Crystal record: MnFe4B2P (I4/mcm)

The starting structure is Materials Project mp-1105388.

VASP relaxed the atoms and the lattice in PBE, with PBE PAW potentials (B, P, Mn_pv, Fe_pv), a 520 eV cutoff, Gaussian smearing of 0.1 eV and 7×7×7 k-points along the computed cell's own vectors. The spins are collinear and spin–orbit coupling is left out, so no moment has an orbital part. An atom's moment is the part within a sphere round it, so the atoms' moments needn't add up to the cell's. In a test, such moments on V to Ni lay typically 0.2 to 0.4 μB from measured ordered moments. In a test, a search of spin orders like the one below ended with antiparallel spins for three in four known antiferromagnets, and with parallel ones for seven in eight ferromagnets.

Computing times, on virtual CPUs of a shared server
Method | k-points | Work | Runs | Total CPU time
PBE (VASP) | 7×7×7 | 1 cell of 16 atoms, relaxed | 4 | 23 h
A total includes any relaxation, mostly from another method's geometry, and further runs for band edges, spin states, other properties or references, whose cells and meshes can differ.

The PBE formation energy is against the pure elements, each relaxed by the same method, and has no fitted corrections. In a test on known compounds, such values lay typically 0.05 eV per atom from measured enthalpies, and over 0.18 in one case of ten. It doesn't show whether the crystal is stable against other compounds.

Property | Method and value
Net spin moment of the 16-atom cell | PBE gives 16.99 μB
Formation energy | PBE gives −0.410 eV/atom
Volume | PBE gives 9.62 Å³ per atom

In PBE the state given has parallel spins, and no gap or one of under 0.1 eV. Its spins started with sizes of 4 μB on Mn and 3 μB on Fe. The crystal was first relaxed from a start with parallel spins, and two other patterns of signs were then tried at that geometry. The first state is the one given. The nearest other had antiparallel spins that don't cancel, with a net moment of 13.49 μB for this cell, and lay 35 meV per atom of Fe or Mn above it. An order that wasn't tried may lie lower. The relaxation kept the symmetry of the atoms and their starting spins. Any distortions of under 0.02 Å were then averaged out.

The crystal is tetragonal, I4/mcm (No. 140), with a = 5.468 Å, c = 10.293 Å. These and the sites are of the conventional cell, and the computed one has 16 atoms.

Element | Site | Position | Spin moment in PBE (μB)
B | 8h | 0.1180, 0.3820, 0 | −0.10
P | 4a | 0, 0, 1/4 | −0.04
Mn | 4c | 0, 0, 0 | 2.17
Fe | 16l | 0.3290, 0.1710, 0.1383 | 1.67

The measured lattice constant a is 5.4947 Å at 295 K (McGuire et al., 2015), while PBE gives 5.468 Å. The measured lattice constant c is 10.3754 Å at 295 K (McGuire et al., 2015), while PBE gives 10.293 Å. The measured saturation moment per atom is 0.9387 μB at 5 K (McGuire et al., 2015; it includes the orbital moment), while PBE gives 1.06 μB.